Monoclinic CdHg2Zn5Se8 from first principles

This crystal was built from Hg3Zn5S8 (Pm; itself made from ZnS by substitution) by replacing 33.3% of the Hg by Cd in an ordered pattern, then replacing S by Se.

How was it computed?
LDA: plane-wave DFT (VASP), gave the structure
PBE0@PBE: hybrid DFT (GPAW), at the LDA geometry
PET-OMat-S: machine-learned potential, relaxed for itself

Computing times, on virtual CPUs of a shared server
Method | k-points | One run
LDA (VASP) | 4×6×2 | not given
PBE0@PBE (GPAW) | 2×4×1 | 2.5 min on 8 CPUs
PET-OMat-S | n/a | under 1 s on 1 CPU
One run is the wall time to compute the 16-atom cell from scratch, at fixed geometry with those k-points, plus any analysis of its bands, orbitals and charges, which differs between methods.

Spin-orbit coupling is left out of the properties listed below, though the crystal holds Hg.

Where are the atoms?
The crystal is monoclinic (Pm). Its primitive cell in POSCAR format:
CdHg2Zn5Se8
1.0
0 7.0753 -0.0058
-4.0485 0 0
0 0.0231 13.3303
Se Zn Cd Hg
8 5 1 2
Direct
0.3553 0.5 0.1812
0.145 0 0.4378
0.3505 0.5 0.6941
0.1657 0 0.9538
0.8151 0 0.1815
0.6887 0.5 0.4303
0.8107 0 0.6838
0.6709 0.5 0.9361
0.3428 0.5 0.9996
0.8289 0 0.9996
0.6714 0.5 0.2477
0.8274 0 0.5007
0.6693 0.5 0.7535
0.1616 0 0.2438
0.3447 0.5 0.499
0.1521 0 0.7574

What does the calculation predict?
Property | Method and value
Band gap (eV) | LDA gives 0.26, PBE0@PBE gives 2.08
Formation energy (eV/atom) | LDA gives −0.504, PET-OMat-S gives −0.549
Volume per atom (Å³) | LDA gives 23.87, PET-OMat-S gives 26.06
Bulk modulus (GPa) | PET-OMat-S gives 50

The LDA gap is so narrow that the bands may be crossed or inverted.

What is known of its stability?
At 0 K, PET-OMat-S finds no imaginary vibration in a supercell of 32 atoms.